Relaxed structures: Co2NiB

Films of Co2NiB were cut with (100) or (110) faces. Each has the bulk's composition, and bare surfaces. Indices refer to the conventional cell of the ordered crystal (I-4). The in-plane lattice was held at the bulk's, and all atoms relaxed.

Co2NiB (I-4), spin-polarized, relaxed in PBEsol:
{"group": "I-4", "cell": {"a": 8.358, "c": 4.1}, "sites": [["B", "8g", 0.0335, 0.7058, 0.0135], ["Co", "8g", 0.023, 0.6394, 0.5153], ["Co", "8g", 0.0852, 0.1042, 0.743], ["Ni", "8g", 0.1809, 0.2152, 0.2374]]}

The (100) surface of Co2NiB (I-4), 8.4 Å film, spin-polarized, relaxed in r2SCAN:
32
Lattice="4.1405 0 0 0 8.4049 0 0 0 20.9704" pbc="T T F"
Co 4.11 5.283 6.643
B 1.933 5.94 6.818
Co 3.141 0.75 7.09
Co 1.038 7.766 7.224
Co 2.176 4.047 7.41
Ni 1.047 1.877 7.714
B 0.104 3.763 7.945
Ni 3.094 6.899 8.077
Ni 1.004 5.686 8.717
B 2.086 0.369 8.755
Ni 3.12 2.387 8.934
Co 0.06 0.246 9.314
Co 3.073 4.901 9.602
Co 1.05 3.295 9.772
B 4.067 6.674 10.171
Co 2.021 7.24 10.255
Co 2.021 1.167 10.715
B 4.067 1.732 10.8
Co 1.05 5.112 11.199
Co 3.073 3.506 11.368
Co 0.06 8.161 11.657
Ni 3.12 6.02 12.037
B 2.086 8.037 12.215
Ni 1.004 2.72 12.253
Ni 3.094 1.508 12.893
B 0.104 4.644 13.025
Ni 1.047 6.53 13.257
Co 2.176 4.36 13.56
Co 1.038 0.641 13.746
Co 3.141 7.656 13.88
B 1.933 2.467 14.152
Co 4.11 3.124 14.328

The (100) surface of Co2NiB (I-4), 8.4 Å film, spin-polarized, relaxed in PBEsol:
32
Lattice="4.1005 0 0 0 8.3601 0 0 0 20.9704" pbc="T T F"
Co 4.06 5.33 6.689
B 1.917 5.874 6.796
Co 3.112 0.667 7.129
Co 1.023 7.715 7.215
Co 2.131 4.048 7.513
Ni 1.051 1.851 7.71
B 0.092 3.787 7.917
Ni 3.04 6.845 8.12
Ni 0.983 5.701 8.745
B 2.069 0.318 8.763
Ni 3.116 2.362 8.889
Co 0.081 0.201 9.315
Co 3.046 4.894 9.633
Co 1.04 3.301 9.748
B 4.039 6.643 10.237
Co 2.001 7.195 10.312
Co 2.001 1.167 10.658
B 4.039 1.719 10.733
Co 1.04 5.061 11.222
Co 3.046 3.467 11.338
Co 0.081 8.16 11.655
Ni 3.116 6 12.082
Ni 0.983 2.661 12.225
B 2.069 8.044 12.207
Ni 3.04 1.517 12.851
B 0.092 4.575 13.053
Ni 1.051 6.511 13.26
Co 2.131 4.313 13.458
Co 1.023 0.647 13.755
Co 3.112 7.695 13.841
B 1.917 2.487 14.174
Co 4.06 3.032 14.281

The (110) surface of Co2NiB (I-4), 11.8 Å film, spin-polarized, relaxed in r2SCAN (doubtful: the cells may differ in a second way, such as a distortion that only some of them made, so their differences needn't come from the stated change):
32
Lattice="6.2931 -0.0081 0 -1.357 3.9118 0 0 0 23.5905" pbc="T T F"
Ni -0.307 0.902 6.533
Co 3.566 1.109 6.87
Co 1.46 2.569 6.87
B 1.625 0.461 6.967
B 3.385 3.263 6.967
Co -0.985 2.856 7.589
Ni 3.002 2.311 8.827
Ni 1.158 3.862 8.828
Co 4.865 0.696 8.857
Co 0.696 1.441 8.857
Co -1.008 2.921 9.899
B 1.622 0.605 10.569
B 3.298 3.378 10.568
Co 3.597 1.301 10.95
Co 1.316 2.701 10.951
Ni -0.306 0.897 11.221
Ni -0.983 2.853 12.369
Co 1.996 0.746 12.641
Co 2.919 3.257 12.64
B 3.977 1.422 13.022
B 0.945 2.562 13.023
Co -0.328 0.965 13.692
Co 4.187 2.652 14.734
Co 0.018 3.397 14.734
Ni 3.681 0.355 14.763
Ni 1.838 1.907 14.763
Co -0.306 0.901 16.002
B 4.065 1.308 16.623
B 0.947 2.417 16.624
Co 2.139 0.613 16.721
Co 2.888 3.065 16.72
Ni -0.985 2.858 17.057

The (110) surface of Co2NiB (I-4), 11.8 Å film, spin-polarized, relaxed in PBEsol (doubtful: the cells may differ in a second way, such as a distortion that only some of them made, so their differences needn't come from the stated change):
32
Lattice="6.2561 0.0002 0 -1.3439 3.874 0 0 0 23.5905" pbc="T T F"
Ni -0.313 0.919 6.579
Co 3.542 1.088 6.907
Co 1.468 2.539 6.907
B 1.634 0.46 7.001
B 3.355 3.227 7.001
Co -0.986 2.859 7.626
Ni 2.994 2.283 8.85
Co 4.843 0.685 8.871
Co 0.696 1.417 8.871
Ni 1.158 3.816 8.85
Co -1 2.901 9.92
B 1.625 0.61 10.584
B 3.269 3.351 10.583
Co 3.58 1.295 10.961
Co 1.31 2.678 10.962
Ni -0.305 0.895 11.221
Ni -0.976 2.832 12.37
Co 1.982 0.741 12.629
Co 2.909 3.232 12.629
B 3.942 1.414 13.007
B 0.953 2.548 13.007
Co -0.328 0.964 13.671
Ni 3.666 0.346 14.741
Ni 1.831 1.879 14.741
Co 4.171 2.622 14.72
Co 0.025 3.354 14.72
Co -0.313 0.922 15.964
B 4.028 1.29 16.59
B 0.962 2.397 16.59
Co 2.14 0.602 16.683
Co 2.87 3.025 16.683
Ni -0.984 2.856 17.012
